Relaxed structures: Ag5CuSn2

Shear strain was applied to Ag5CuSn2 between [001] and [010]. The strain is the decrease of the right angle between them, in hundredths of a radian. Indices refer to the conventional cell of the ordered crystal (Pm). Only the atoms relaxed in the strained cells.

Ag5CuSn2 (Pm), +1.12% shear strain between [001] and [010], relaxed in PBEsol:
8
Lattice="-0.0345 -0.0002 -5.046 0.026 4.7049 0 5.8945 0.0334 -0.0045" pbc="T T T"
Ag 4.411 2.377 -4.27
Ag 1.449 2.361 -4.189
Sn 5.816 0.035 -3.378
Ag 2.965 4.719 -3.416
Sn 3.001 2.362 -1.647
Ag 5.886 2.394 -1.639
Cu 4.408 0.026 -0.828
Ag 1.501 4.712 -0.841

Ag5CuSn2 (Pm), +2.25% shear strain between [001] and [010], relaxed in PBEsol:
8
Lattice="-0.0345 -0.0004 -5.046 0.0523 4.7049 0 5.8945 0.0671 -0.0045" pbc="T T T"
Ag 4.424 2.401 -4.271
Ag 1.462 2.37 -4.19
Sn 5.816 0.069 -3.377
Ag 2.992 4.733 -3.415
Sn 3.014 2.372 -1.648
Ag 5.899 2.435 -1.639
Cu 4.408 0.052 -0.826
Ag 1.529 4.721 -0.841

Ag5CuSn2 (Pm), +3.38% shear strain between [001] and [010], relaxed in PBEsol:
8
Lattice="-0.0345 -0.0007 -5.046 0.0785 4.7049 -0.0001 5.8945 0.1008 -0.0045" pbc="T T T"
Ag 4.438 2.427 -4.273
Ag 1.476 2.379 -4.192
Sn 5.816 0.104 -3.375
Ag 3.018 4.748 -3.414
Sn 3.027 2.383 -1.649
Ag 5.913 2.475 -1.641
Cu 4.407 0.078 -0.824
Ag 1.554 4.728 -0.839
